Trigonal Li2TaOsO6 from first principles

The starting structure is that of LiOsO3 (R3c), with half of the Os replaced by Ta in one ordered arrangement.

Method
Structure relaxed by PBEsol in the program VASP. Also run on that structure: r2SCAN (Quantum ESPRESSO) and LDA (Quantum ESPRESSO). Relaxed separately: the machine-learned potential MACE-MPA-0.

Computing times, on virtual CPUs of a shared server
Method | k-points | One run
PBEsol (VASP) | 7×7×7 | not given
LDA (Quantum ESPRESSO) | 7×7×7 | 2.9 min on 8 CPUs
r2SCAN (Quantum ESPRESSO) | 7×7×7 | 8.4 min on 16 CPUs
MACE-MPA-0 | n/a | under 1 s on 1 CPU
One run is the wall time to compute the 10-atom cell from scratch, at fixed geometry with those k-points, plus any analysis of its bands, orbitals and charges, which differs between methods.

The density of states is a broadened average over interpolated bands, and can be 20% or more from the value at the Fermi level itself. Spin-orbit coupling is left out of the properties listed below, though the crystal holds Os. The spins were started parallel, and another order may lie lower.

Structure
The crystal is trigonal (R3). Its primitive cell in extended XYZ format, in Å:
10
Lattice="2.5649 1.4809 4.5299 -2.5649 1.4809 4.5299 0 -2.9617 4.5299" pbc="T T T"
Li 0 0 9.741
Li 0 0 2.937
O 0.609 -1.487 5.701
O 0.983 1.271 5.701
O -1.592 0.215 5.701
O -0.94 -1.255 7.954
O 1.557 -0.186 7.954
O -0.617 1.441 7.954
Ta 0 0 13.561
Os 0 0 6.785

Properties
Band gap (eV): PBEsol gives 0.00, r2SCAN gives 0.48, LDA gives 0.00
Formation energy (eV/atom): PBEsol gives −2.041, MACE-MPA-0 gives −2.135
Spin moment per atom (μB): PBEsol gives 0.21, r2SCAN gives 0.30, LDA gives 0.14
Volume per atom (Å³): PBEsol gives 10.32, MACE-MPA-0 gives 10.67
Bulk modulus (GPa): MACE-MPA-0 gives 122
Density of states at E_F (states/eV per atom): PBEsol gives 0.49, LDA gives 0.57

It has no band gap in PBEsol, and the states at the Fermi level are mainly Os d and O p.

Stability
At 0 K, MACE-MPA-0 finds no imaginary vibration in a supercell of 80 atoms.